Relaxed structures: MgIrAgIn

In MgIrAgIn, every Ir atom was replaced by Ni, Pd or Au. Each began in the structure of MgIrAgIn, and the atoms and the lattice relaxed within its symmetry.

MgIrAgIn (F-43m), relaxed in AM05 (VASP):
{"group": "F-43m", "cell": {"a": 6.448}, "sites": [["Ag", "4d", 0.25, 0.25, 0.75], ["In", "4b", 0, 0, 0.5], ["Ir", "4c", 0.25, 0.25, 0.25], ["Mg", "4a", 0, 0, 0]]}

MgIrAgIn (F-43m), relaxed in MS-B86bl (VASP):
{"group": "F-43m", "cell": {"a": 6.486}, "sites": [["Ag", "4d", 0.25, 0.25, 0.75], ["In", "4b", 0, 0, 0.5], ["Ir", "4c", 0.25, 0.25, 0.25], ["Mg", "4a", 0, 0, 0]]}

MgIrAgIn (F-43m), relaxed in SCAN (GPAW):
{"group": "F-43m", "cell": {"a": 6.44}, "sites": [["Ag", "4d", 0.25, 0.25, 0.75], ["In", "4b", 0, 0, 0.5], ["Ir", "4c", 0.25, 0.25, 0.25], ["Mg", "4a", 0, 0, 0]]}

MgIrAgIn (F-43m), relaxed in HSE06 (our DFT code):
{"group": "F-43m", "cell": {"a": 6.49}, "sites": [["Ag", "4d", 0.25, 0.25, 0.75], ["In", "4b", 0, 0, 0.5], ["Ir", "4c", 0.25, 0.25, 0.25], ["Mg", "4a", 0, 0, 0]]}

MgIrAgIn (F-43m), relaxed in LDA (SIESTA):
{"group": "F-43m", "cell": {"a": 6.405}, "sites": [["Ag", "4d", 0.25, 0.25, 0.75], ["In", "4b", 0, 0, 0.5], ["Ir", "4c", 0.25, 0.25, 0.25], ["Mg", "4a", 0, 0, 0]]}

MgNiAgIn (F-43m), relaxed in PBEsol (our DFT code):
{"group": "F-43m", "cell": {"a": 6.38}, "sites": [["Ag", "4d", 0.25, 0.25, 0.75], ["In", "4b", 0, 0, 0.5], ["Mg", "4a", 0, 0, 0], ["Ni", "4c", 0.25, 0.25, 0.25]]}

MgNiAgIn (F-43m), relaxed in AM05 (VASP):
{"group": "F-43m", "cell": {"a": 6.382}, "sites": [["Ag", "4d", 0.25, 0.25, 0.75], ["In", "4b", 0, 0, 0.5], ["Mg", "4a", 0, 0, 0], ["Ni", "4c", 0.25, 0.25, 0.25]]}

MgNiAgIn (F-43m), relaxed in MS-B86bl (VASP):
{"group": "F-43m", "cell": {"a": 6.427}, "sites": [["Ag", "4d", 0.25, 0.25, 0.75], ["In", "4b", 0, 0, 0.5], ["Mg", "4a", 0, 0, 0], ["Ni", "4c", 0.25, 0.25, 0.25]]}

MgNiAgIn (F-43m), relaxed in SCAN (GPAW):
{"group": "F-43m", "cell": {"a": 6.377}, "sites": [["Ag", "4d", 0.25, 0.25, 0.75], ["In", "4b", 0, 0, 0.5], ["Mg", "4a", 0, 0, 0], ["Ni", "4c", 0.25, 0.25, 0.25]]}

MgNiAgIn (F-43m), relaxed in HSE06 (our DFT code):
{"group": "F-43m", "cell": {"a": 6.434}, "sites": [["Ag", "4d", 0.25, 0.25, 0.75], ["In", "4b", 0, 0, 0.5], ["Mg", "4a", 0, 0, 0], ["Ni", "4c", 0.25, 0.25, 0.25]]}

MgPdAgIn (F-43m), relaxed in PBEsol (our DFT code):
{"group": "F-43m", "cell": {"a": 6.508}, "sites": [["Ag", "4d", 0.25, 0.25, 0.75], ["In", "4b", 0, 0, 0.5], ["Mg", "4a", 0, 0, 0], ["Pd", "4c", 0.25, 0.25, 0.25]]}

MgPdAgIn (F-43m), relaxed in AM05 (VASP):
{"group": "F-43m", "cell": {"a": 6.509}, "sites": [["Ag", "4d", 0.25, 0.25, 0.75], ["In", "4b", 0, 0, 0.5], ["Mg", "4a", 0, 0, 0], ["Pd", "4c", 0.25, 0.25, 0.25]]}

MgPdAgIn (F-43m), relaxed in MS-B86bl (VASP):
{"group": "F-43m", "cell": {"a": 6.555}, "sites": [["Ag", "4d", 0.25, 0.25, 0.75], ["In", "4b", 0, 0, 0.5], ["Mg", "4a", 0, 0, 0], ["Pd", "4c", 0.25, 0.25, 0.25]]}

MgPdAgIn (F-43m), relaxed in SCAN (GPAW):
{"group": "F-43m", "cell": {"a": 6.517}, "sites": [["Ag", "4d", 0.25, 0.25, 0.75], ["In", "4b", 0, 0, 0.5], ["Mg", "4a", 0, 0, 0], ["Pd", "4c", 0.25, 0.25, 0.25]]}

MgPdAgIn (F-43m), relaxed in HSE06 (our DFT code):
{"group": "F-43m", "cell": {"a": 6.57}, "sites": [["Ag", "4d", 0.25, 0.25, 0.75], ["In", "4b", 0, 0, 0.5], ["Mg", "4a", 0, 0, 0], ["Pd", "4c", 0.25, 0.25, 0.25]]}

MgPdAgIn (F-43m), relaxed in LDA (SIESTA):
{"group": "F-43m", "cell": {"a": 6.453}, "sites": [["Ag", "4d", 0.25, 0.25, 0.75], ["In", "4b", 0, 0, 0.5], ["Mg", "4a", 0, 0, 0], ["Pd", "4c", 0.25, 0.25, 0.25]]}

MgAuAgIn (F-43m), relaxed in PBEsol (our DFT code):
{"group": "F-43m", "cell": {"a": 6.634}, "sites": [["Ag", "4d", 0.25, 0.25, 0.75], ["Au", "4c", 0.25, 0.25, 0.25], ["In", "4b", 0, 0, 0.5], ["Mg", "4a", 0, 0, 0]]}

MgAuAgIn (F-43m), relaxed in AM05 (VASP):
{"group": "F-43m", "cell": {"a": 6.633}, "sites": [["Ag", "4d", 0.25, 0.25, 0.75], ["Au", "4c", 0.25, 0.25, 0.25], ["In", "4b", 0, 0, 0.5], ["Mg", "4a", 0, 0, 0]]}

MgAuAgIn (F-43m), relaxed in MS-B86bl (VASP):
{"group": "F-43m", "cell": {"a": 6.672}, "sites": [["Ag", "4d", 0.25, 0.25, 0.75], ["Au", "4c", 0.25, 0.25, 0.25], ["In", "4b", 0, 0, 0.5], ["Mg", "4a", 0, 0, 0]]}

MgAuAgIn (F-43m), relaxed in SCAN (GPAW):
{"group": "F-43m", "cell": {"a": 6.626}, "sites": [["Ag", "4d", 0.25, 0.25, 0.75], ["Au", "4c", 0.25, 0.25, 0.25], ["In", "4b", 0, 0, 0.5], ["Mg", "4a", 0, 0, 0]]}

MgAuAgIn (F-43m), relaxed in HSE06 (our DFT code):
{"group": "F-43m", "cell": {"a": 6.702}, "sites": [["Ag", "4d", 0.25, 0.25, 0.75], ["Au", "4c", 0.25, 0.25, 0.25], ["In", "4b", 0, 0, 0.5], ["Mg", "4a", 0, 0, 0]]}

MgAuAgIn (F-43m), held on the lattice of MgIrAgIn, relaxed in r2SCAN (our DFT code):
{"group": "F-43m", "cell": {"a": 6.483}, "sites": [["Ag", "4d", 0.25, 0.25, 0.75], ["Au", "4c", 0.25, 0.25, 0.25], ["In", "4b", 0, 0, 0.5], ["Mg", "4a", 0, 0, 0]]}

MgAuAgIn (F-43m), held on the lattice of MgIrAgIn, relaxed in PBEsol (our DFT code):
{"group": "F-43m", "cell": {"a": 6.451}, "sites": [["Ag", "4d", 0.25, 0.25, 0.75], ["Au", "4c", 0.25, 0.25, 0.25], ["In", "4b", 0, 0, 0.5], ["Mg", "4a", 0, 0, 0]]}

MgAuAgIn (F-43m), held on the lattice of MgIrAgIn, relaxed in AM05 (VASP):
{"group": "F-43m", "cell": {"a": 6.448}, "sites": [["Ag", "4d", 0.25, 0.25, 0.75], ["Au", "4c", 0.25, 0.25, 0.25], ["In", "4b", 0, 0, 0.5], ["Mg", "4a", 0, 0, 0]]}

MgAuAgIn (F-43m), held on the lattice of MgIrAgIn, relaxed in MS-B86bl (VASP):
{"group": "F-43m", "cell": {"a": 6.486}, "sites": [["Ag", "4d", 0.25, 0.25, 0.75], ["Au", "4c", 0.25, 0.25, 0.25], ["In", "4b", 0, 0, 0.5], ["Mg", "4a", 0, 0, 0]]}

MgAuAgIn (F-43m), held on the lattice of MgIrAgIn, relaxed in SCAN (GPAW):
{"group": "F-43m", "cell": {"a": 6.44}, "sites": [["Ag", "4d", 0.25, 0.25, 0.75], ["Au", "4c", 0.25, 0.25, 0.25], ["In", "4b", 0, 0, 0.5], ["Mg", "4a", 0, 0, 0]]}

MgAuAgIn (F-43m), held on the lattice of MgIrAgIn, relaxed in HSE06 (our DFT code):
{"group": "F-43m", "cell": {"a": 6.49}, "sites": [["Ag", "4d", 0.25, 0.25, 0.75], ["Au", "4c", 0.25, 0.25, 0.25], ["In", "4b", 0, 0, 0.5], ["Mg", "4a", 0, 0, 0]]}
